Relaxed structures from a DFT study of SnO2 (P42/mnm) with Ta on 4.17% of the Sn sites (1.1×10²¹ cm⁻³); periodic array of neutral dopants, at the undoped r2SCAN lattice

They can include metastable forms, forms that only their symmetry keeps from distorting, and reference structures, such as a clean host or a free molecule. Many lattices were held, and may come from another functional.

A doped cell (48 O, 23 Sn and 1 Ta atoms), relaxed in r2SCAN on the undoped crystal's lattice:
72
Lattice="0 9.5187 0 -9.5187 0 0 4.7593 4.7593 9.6027" pbc="T T T"
Sn -4.759 0 0
Ta 0 0 0
O -8.101 1.417 0
O -3.308 1.458 0
O -6.222 3.296 0
O -1.458 3.308 0
Sn -4.76 4.76 0
Sn 0 4.759 0
O -8.061 6.211 0.001
O -3.297 6.223 0
O -6.21 8.06 0
O -1.416 8.101 0
O -0.909 0.909 1.522
O -8.609 8.61 1.524
O -5.696 0.921 1.596
Sn -7.132 2.386 1.604
Sn -2.392 2.392 1.596
O -8.598 3.823 1.595
O -3.839 3.839 1.599
O -5.681 5.68 1.599
O -0.922 5.695 1.596
Sn -7.127 7.127 1.596
Sn -2.387 7.132 1.604
O -3.823 8.598 1.595
O -6.214 3.304 3.205
O -1.444 3.29 3.191
Sn -4.759 4.76 3.202
Sn 0 4.76 3.199
O -3.304 6.216 3.205
O 1.444 6.228 3.191
O -6.227 8.074 3.191
O -1.444 8.075 3.185
Sn -4.759 9.519 3.199
Sn 0.001 9.519 3.212
O -3.29 10.963 3.191
O 1.444 10.963 3.185
Sn -2.379 2.38 4.801
Sn 2.38 2.38 4.801
O -3.831 3.832 4.802
O 0.926 3.834 4.802
O -5.687 5.687 4.803
O -0.926 5.685 4.801
Sn -2.38 7.139 4.801
Sn 2.38 7.139 4.802
O -3.833 8.593 4.802
O 0.928 8.591 4.801
O -5.686 10.444 4.801
O -0.928 10.446 4.8
O -6.204 3.316 6.418
O -1.468 3.314 6.412
Sn -4.759 4.759 6.391
Sn -0.001 4.759 6.404
O -3.316 6.204 6.418
O 1.468 6.204 6.412
O -6.203 8.049 6.412
O -1.455 8.063 6.398
Sn -4.76 9.519 6.404
Sn 0 9.519 6.401
O -3.316 10.987 6.412
O 1.455 10.974 6.398
O -0.937 5.68 8.008
Sn -2.373 7.146 7.998
Sn 2.367 7.151 8.006
O -3.838 8.583 8.007
O 0.921 8.599 8.004
O -0.921 10.439 8.004
O 3.838 10.455 8.008
Sn -2.368 11.886 8.007
Sn 2.373 11.892 7.999
O 0.937 13.358 8.008
O 3.85 5.668 8.079
O -3.851 13.369 8.078
